Relaxed structures: CuInSn

Films of CuInSn with (110) faces were cut to different thicknesses. Each has the bulk's composition, and bare surfaces. The in-plane lattice was held at the bulk's, and all atoms relaxed.

The (110) surface of CuInSn (F-43m), 4.5 Å film, relaxed in r2SCAN:
6
Lattice="6.3488 0 0 0 4.4893 0 0 0 15.2302" pbc="T T F"
Sn 1.601 0 6.494
In 4.761 0 6.496
Cu 3.161 2.245 6.597
Cu 6.335 0 8.633
In 1.587 2.245 8.734
Sn 4.776 2.245 8.736

The (110) surface of CuInSn (F-43m), 4.5 Å film, relaxed in PBEsol:
6
Lattice="6.3147 0 0 0 4.4651 0 0 0 15.2302" pbc="T T F"
Sn 1.595 0 6.5
In 4.733 0 6.492
Cu 3.144 2.233 6.601
Cu 6.301 0 8.629
In 1.576 2.233 8.738
Sn 4.752 2.233 8.73

The (110) surface of CuInSn (F-43m), 8.9 Å film, relaxed in r2SCAN:
12
Lattice="6.3488 0 0 0 4.4893 0 0 0 19.6905" pbc="T T F"
In 4.81 0 6.351
Sn 1.558 0 6.473
Cu 3.147 2.245 6.626
In 1.543 2.245 8.707
Sn 4.808 2.245 8.663
Cu 0.007 0 8.83
Cu 3.181 2.245 10.86
Sn 1.633 0 11.028
In 4.718 0 10.983
Cu 6.321 0 13.065
Sn 4.732 2.245 13.217
In 1.635 2.245 13.339

The (110) surface of CuInSn (F-43m), 8.9 Å film, relaxed in PBEsol:
12
Lattice="6.3147 0 0 0 4.4651 0 0 0 19.6905" pbc="T T F"
In 4.775 0 6.373
Sn 1.554 0 6.495
Cu 3.131 2.233 6.633
In 1.541 2.233 8.721
Sn 4.779 2.233 8.674
Cu 0.007 0 8.826
Cu 3.165 2.233 10.865
Sn 1.622 0 11.017
In 4.698 0 10.969
Cu 6.288 0 13.058
Sn 4.711 2.233 13.195
In 1.618 2.233 13.318

The (110) surface of CuInSn (F-43m), 13.4 Å film, relaxed in r2SCAN:
18
Lattice="6.3488 0 0 0 4.4893 0 0 0 24.1508" pbc="T T F"
Sn 1.548 0 6.437
In 4.807 0 6.374
Cu 3.143 2.245 6.607
In 1.546 2.245 8.685
Sn 4.802 2.245 8.662
Cu 0.011 0 8.807
Cu 3.177 2.245 10.898
Sn 1.603 0 11.003
In 4.757 0 10.97
Sn 4.778 2.245 13.148
In 1.583 2.245 13.181
Cu 0.003 0 13.253
Cu 3.185 2.245 15.344
Sn 1.628 0 15.489
In 4.72 0 15.466
Cu 6.317 0 17.544
Sn 4.723 2.245 17.714
In 1.632 2.245 17.776

The (110) surface of CuInSn (F-43m), 13.4 Å film, relaxed in PBEsol:
18
Lattice="6.3147 0 0 0 4.4651 0 0 0 24.1508" pbc="T T F"
In 4.769 0 6.404
Sn 1.544 0 6.47
Cu 3.126 2.233 6.625
In 1.544 2.233 8.71
Sn 4.774 2.233 8.686
Cu 0.011 0 8.814
Cu 3.161 2.233 10.909
Sn 1.597 0 11.007
In 4.732 0 10.973
Sn 4.754 2.233 13.144
Cu 0.004 0 13.241
In 1.575 2.233 13.178
Cu 3.168 2.233 15.337
In 4.702 0 15.441
Sn 1.617 0 15.465
Cu 6.284 0 17.526
In 1.612 2.233 17.747
Sn 4.701 2.233 17.681

The (110) surface of CuInSn (F-43m), 17.8 Å film, relaxed in r2SCAN:
24
Lattice="6.3488 0 0 0 4.4893 0 0 0 28.6112" pbc="T T F"
In 4.818 0 6.339
Sn 1.557 0 6.403
Cu 3.153 2.245 6.593
In 1.539 2.245 8.649
Sn 4.798 2.245 8.651
Cu 0.014 0 8.783
In 4.756 0 10.944
Cu 3.169 2.245 10.872
Sn 1.595 0 10.975
Sn 4.76 2.245 13.147
Cu 6.342 0 13.212
In 1.591 2.245 13.163
In 4.766 0 15.448
Cu 3.167 2.245 15.399
Sn 1.586 0 15.464
Sn 4.77 2.245 17.636
Cu 6.344 0 17.739
In 1.582 2.245 17.667
Cu 3.188 2.245 19.828
Sn 1.623 0 19.961
In 4.714 0 19.963
Cu 6.327 0 22.018
Sn 4.731 2.245 22.208
In 1.644 2.245 22.272

The (110) surface of CuInSn (F-43m), 17.8 Å film, relaxed in PBEsol:
24
Lattice="6.3147 0 0 0 4.4651 0 0 0 28.6112" pbc="T T F"
Sn 1.552 0 6.449
In 4.783 0 6.382
Cu 3.137 2.233 6.626
In 1.539 2.233 8.689
Sn 4.771 2.233 8.686
Cu 0.015 0 8.806
Cu 3.153 2.233 10.897
Sn 1.587 0 10.991
In 4.729 0 10.958
Cu 6.306 0 13.21
In 1.581 2.233 13.173
Sn 4.733 2.233 13.158
In 4.739 0 15.438
Cu 3.149 2.233 15.401
Sn 1.576 0 15.454
Sn 4.745 2.233 17.62
Cu 6.31 0 17.714
In 1.572 2.233 17.653
Cu 3.173 2.233 19.805
Sn 1.614 0 19.925
In 4.696 0 19.922
Cu 6.294 0 21.986
In 1.626 2.233 22.229
Sn 4.709 2.233 22.162
